Relaxed structures: Nb2TiVO8

In Nb2TiVO8, a fraction x of the O atoms was replaced by S. Every composition used one cell of 12 atoms with 8 of these sites, and the atoms and the lattice relaxed.

Nb2TiVS2O6 (Amm2), spin-polarized, unstable to distortion according to a learned potential, relaxed in PBEsol:
{"group": "Amm2", "cell": {"a": 6.007, "b": 6.479, "c": 7.702}, "sites": [["Nb", "4c", 0.2525, 0, 0.5011], ["O", "2a", 0, 0, 0.3096], ["O", "2b", 0.5, 0, 0.6941], ["O", "8f", 0.2472, 0.1889, 0.9976], ["S", "2a", 0, 0, 0.7331], ["S", "2b", 0.5, 0, 0.2646], ["Ti", "2a", 0, 0, 0.063], ["V", "2b", 0.5, 0, 0.9433]]}

Nb2TiVS5O3 (Cm), spin-polarized, relaxed in PBEsol:
{"group": "Cm", "cell": {"a": 7.041, "b": 8.284, "c": 6.672, "beta": 92.89}, "sites": [["Nb", "2a", 0.4708, 0, 0.7497], ["Nb", "2a", 0.4807, 0, 0.2543], ["O", "2a", 0.1943, 0, 0.249], ["O", "2a", 0.2141, 0, 0.6846], ["O", "2a", 0.3059, 0.5, 0.2636], ["S", "2a", 0.3247, 0.5, 0.7469], ["S", "4b", 0.0099, 0.2871, 0.4918], ["S", "4b", 0.499, 0.2123, 0.0012], ["Ti", "2a", 0.4738, 0.5, 0.0746], ["V", "2a", 0.0177, 0, 0.4913]]}

Nb2TiVS6O2 (C2/m), spin-polarized, relaxed in PBEsol:
{"group": "C2/m", "cell": {"a": 7.538, "b": 8.354, "c": 6.369, "beta": 91.5}, "sites": [["Nb", "4i", 0.0692, 0.5, 0.7328], ["O", "4i", 0.1754, 0, 0.2524], ["S", "4g", 0, 0.2963, 0], ["S", "4h", 0, 0.285, 0.5], ["S", "4i", 0.2166, 0, 0.7496], ["Ti", "2a", 0, 0, 0], ["V", "2c", 0, 0, 0.5]]}

Nb2TiVS8 (Cmmm), relaxed in PBEsol:
{"group": "Cmmm", "cell": {"a": 8.26, "b": 8.352, "c": 6.546}, "sites": [["Nb", "4l", 0, 0.5, 0.2543], ["S", "4i", 0, 0.2918, 0], ["S", "4j", 0, 0.2872, 0.5], ["S", "8o", 0.1992, 0, 0.2564], ["Ti", "2a", 0, 0, 0], ["V", "2d", 0, 0, 0.5]]}
